Relaxed structures: CdHgSSe

Films of CdHgSSe with (11-20) faces were cut to different thicknesses. Each has the bulk's composition, and bare surfaces. Indices refer to the conventional cell of the ordered crystal (R3m). The in-plane lattice was held at the bulk's, and all atoms relaxed.

The (11-20) surface of CdHgSSe (R3m), 4.3 Å film, relaxed in PBE (Quantum ESPRESSO):
8
Lattice="7.4749 -0.0026 0 -2.485 7.0431 0 0 0 15.1527" pbc="T T F"
Se 1.057 4.547 6.196
S 6.068 0.985 6.425
Cd -1.069 3.35 7.198
Hg 1.435 6.96 7.243
Hg 2.677 3.438 7.909
Cd -2.312 6.872 7.955
S 4.825 4.506 8.728
Se 2.299 1.026 8.957

The (11-20) surface of CdHgSSe (R3m), 6.5 Å film, relaxed in PBE (Quantum ESPRESSO):
12
Lattice="7.4749 -0.0026 0 -2.485 7.0431 0 0 0 17.3053" pbc="T T F"
Se 1.193 4.366 6.252
S 6.245 0.969 6.454
Hg 1.586 6.873 6.848
Cd -1.158 3.422 6.963
Cd 7.316 0.102 8.653
Se 2.395 0.939 8.653
Hg 2.197 3.65 8.653
S 4.79 4.528 8.653
Cd -1.158 3.422 10.342
Hg 1.586 6.873 10.457
S 6.245 0.969 10.851
Se 1.193 4.366 11.054

The (11-20) surface of CdHgSSe (R3m), 8.6 Å film, relaxed in PBE (Quantum ESPRESSO):
16
Lattice="7.4749 -0.0026 0 -2.485 7.0431 0 0 0 19.458" pbc="T T F"
Se 1.167 4.461 6.137
S 6.183 0.94 6.467
Cd -1.027 3.36 7.087
Hg 1.497 6.908 7.061
Hg 2.503 3.537 8.213
Cd 7.34 0.021 8.522
S 4.896 4.471 8.728
Se 2.382 0.94 8.848
Se 1.139 4.462 10.61
S 6.139 0.949 10.73
Cd 6.097 3.543 10.936
Hg 3.745 0.016 11.245
Hg 2.739 3.387 12.397
Cd -2.27 6.881 12.371
S 4.94 4.462 12.991
Se 2.41 0.939 13.321
